Crystal record: CoAsTe (P213)

The starting structure is a calculated one from the Alexandria database (agm002264869).

HSE06: hybrid DFT (our DFT code), gave the structure
G0W0@r2SCAN: many-body GW (VASP), at the HSE06 geometry
r2SCAN: meta-GGA DFT (our DFT code), relaxed for itself

Computing times, on virtual CPUs of a shared AMD EPYC server
Method | k-points | One run
HSE06 (our DFT code) | 4×4×4 | 67 s on 4 CPUs
HSE06 (VASP) | 4×4×4 | not given
r2SCAN (our DFT code) | 4×4×4 | 38 s on 1 CPU
SCAN+rVV10 (VASP) | 4×4×4 | not given
r2SCAN+rVV10 (our DFT code) | 4×4×4 | 22 s on 1 CPU
HISS (our DFT code) | 2×2×2 | 55 s on 1 CPU
G0W0@r2SCAN (VASP) | 3×3×3 | not given
One run is the wall time to compute the 12-atom cell from scratch, at fixed geometry with those k-points, plus any analysis of its bands, orbitals and charges, which differs between methods.

The G0W0@r2SCAN k-mesh misses a band edge, which was reached by a step of 0.13 eV along the r2SCAN bands. The properties listed below are for a state with no moment on Co. Spin-orbit coupling is left out of the properties listed below, though the crystal holds Te.

data_CoAsTe
_symmetry_space_group_name_H-M 'P213'
_symmetry_Int_Tables_number 198
_cell_length_a 5.965
_cell_length_b 5.965
_cell_length_c 5.965
_cell_angle_alpha 90
_cell_angle_beta 90
_cell_angle_gamma 90
loop_
_atom_site_label
_atom_site_fract_x
_atom_site_fract_y
_atom_site_fract_z
Co1 0.2601 0.2601 0.2601
As1 0.1247 0.3753 0.6247
Te1 0.1247 0.8753 0.3753

At 0 K, PBEsol in our DFT code finds no imaginary vibration at the zone centre.

Band gap (eV): HSE06 gives 1.06, G0W0@r2SCAN gives 0.95, r2SCAN gives 0.58
Formation energy (eV/atom): HSE06 gives −0.253, r2SCAN gives −0.204
Volume per atom (Å³): HSE06 gives 17.68, r2SCAN gives 17.90
Harmonic-mean electron mass (m_e): r2SCAN gives 2.169
Harmonic-mean hole mass (m_e): r2SCAN gives 0.33

In HSE06 the gap is indirect; the conduction edge is mainly Co d. r2SCAN+rVV10 in our DFT code disagrees on the harmonic-mean electron mass, giving 5.786 m_e. PBEsol in our DFT code disagrees on the harmonic-mean electron mass, giving 1.369 m_e.